Relaxed structures: Li4NCl

Films of Li4NCl with (11-20) faces were cut to different thicknesses. Each has the bulk's composition, and bare surfaces. Indices refer to the conventional cell of the ordered crystal (R-3m). The in-plane lattice was held at the bulk's, and all atoms relaxed.

The (11-20) surface of Li4NCl (R-3m), 3.6 Å film, relaxed in PBEsol (Quantum ESPRESSO):
12
Lattice="6.868 0.0004 0 -1.9004 5.9613 0 0 0 14.806" pbc="T T F"
Cl 3.434 0 6.34
Li 6.368 1.314 6.342
Li -1.4 4.648 6.342
Li 4.19 2.281 7.068
N -0.95 2.981 7.145
Li 0.778 3.681 7.068
N 0 0 7.661
Li 1.728 0.7 7.738
Li 3.24 5.262 7.738
Li -0.45 1.667 8.464
Cl 2.484 2.981 8.466
Li 5.417 4.295 8.464

The (11-20) surface of Li4NCl (R-3m), 5.4 Å film, relaxed in PBEsol (Quantum ESPRESSO):
18
Lattice="6.868 0.0004 0 -1.9004 5.9613 0 0 0 16.6119" pbc="T T F"
Li 4.516 2.098 5.796
Li 0.452 3.863 5.796
Cl 3.434 0 6.31
N -0.95 2.981 6.619
Li -0.202 1.299 6.951
Li 5.17 4.663 6.951
N 0 0 8.306
Li 1.892 0.516 8.306
Li 4.881 2.571 8.306
Cl 2.484 2.981 8.306
Li 0.087 3.39 8.306
Li 3.076 5.445 8.306
Li -0.202 1.299 9.661
Li 5.17 4.663 9.661
N -0.95 2.981 9.993
Cl 3.434 0 10.302
Li 4.516 2.098 10.816
Li 0.452 3.863 10.816

The (11-20) surface of Li4NCl (R-3m), 7.2 Å film, relaxed in PBEsol (Quantum ESPRESSO):
24
Lattice="6.868 0.0004 0 -1.9004 5.9613 0 0 0 18.4179" pbc="T T F"
Cl 3.434 0 6.356
Li 4.187 2.336 6.522
Li 0.78 3.625 6.522
Li 6.327 1.148 6.604
Li -1.36 4.814 6.604
N -0.95 2.981 6.799
Li 1.851 0.555 8.097
Li 3.116 5.407 8.097
N 0 0 8.153
Cl 2.484 2.981 8.261
Li -0.226 2.18 8.453
Li 5.194 3.782 8.453
Li 6.144 0.801 9.965
Li -1.176 5.161 9.965
Cl 3.434 0 10.157
Li 4.067 2.426 10.321
N -0.95 2.981 10.265
Li 0.901 3.535 10.321
N 0 0 11.619
Li -0.409 1.834 11.814
Li 5.377 4.128 11.814
Li 1.73 0.645 11.895
Li 3.237 5.317 11.895
Cl 2.484 2.981 12.062
